Relaxed structures: NaBr

One point defect at a time was put into strained NaBr: Na vacancy; Br vacancy; Na interstitial. The perfect cell has 32 atoms. Its lattice was held, and the atoms relaxed.

NaBr (R-3m), under +1.5% of biaxial strain in the (111) plane, relaxed in PBE (GPAW):
{"group": "R-3m", "cell": {"a": 4.322, "c": 10.349}, "sites": [["Br", "3b", 0, 0, 0.5], ["Na", "3a", 0, 0, 0]]}

A neutral Na vacancy in NaBr (R-3m), under +1.5% of biaxial strain in the (111) plane, 32-atom cell, relaxed in PBE (GPAW):
{"group": "R-3m", "cell": {"a": 17.289, "c": 10.349}, "sites": [["Br", "3b", 0, 0, 0.5], ["Br", "9d", 0, 0.5, 0.5], ["Br", "18g", 0, 0.2494, 0.5], ["Br", "18h", 0.0869, 0.1737, 0.1718], ["Na", "9e", 0, 0.5, 0], ["Na", "18f", 0, 0.2479, 0], ["Na", "18h", 0.0819, 0.1639, 0.6717]]}

A neutral Br vacancy in NaBr (R-3m), under +1.5% of biaxial strain in the (111) plane, 32-atom cell, relaxed in PBE (GPAW):
{"group": "R-3m", "cell": {"a": 17.289, "c": 10.349}, "sites": [["Br", "9d", 0, 0.5, 0.5], ["Br", "18g", 0, 0.2492, 0.5], ["Br", "18h", 0.0828, 0.1656, 0.1687], ["Na", "3a", 0, 0, 0], ["Na", "9e", 0, 0.5, 0], ["Na", "18f", 0, 0.2499, 0], ["Na", "18h", 0.085, 0.17, 0.6695]]}

A neutral Na interstitial in NaBr (R-3m), under +1.5% of biaxial strain in the (111) plane, 32-atom cell, relaxed in PBE (GPAW):
{"group": "R3m", "cell": {"a": 17.289, "c": 10.349}, "sites": [["Br", "3a", 0, 0, 0.511], ["Br", "9b", 0.0046, 0.5023, 0.4979], ["Br", "9b", 0.0861, 0.1723, 0.1645], ["Br", "9b", 0.1699, 0.085, 0.828], ["Br", "18c", 0.0005, 0.2537, 0.5037], ["Na", "3a", 0, 0, 0.2488], ["Na", "3a", 0, 0, 0.9499], ["Na", "9b", 0.0013, 0.5007, 0.0046], ["Na", "9b", 0.0849, 0.1697, 0.6634], ["Na", "9b", 0.197, 0.0985, 0.3487], ["Na", "18c", 0.0856, 0.4161, 0.6662]]}
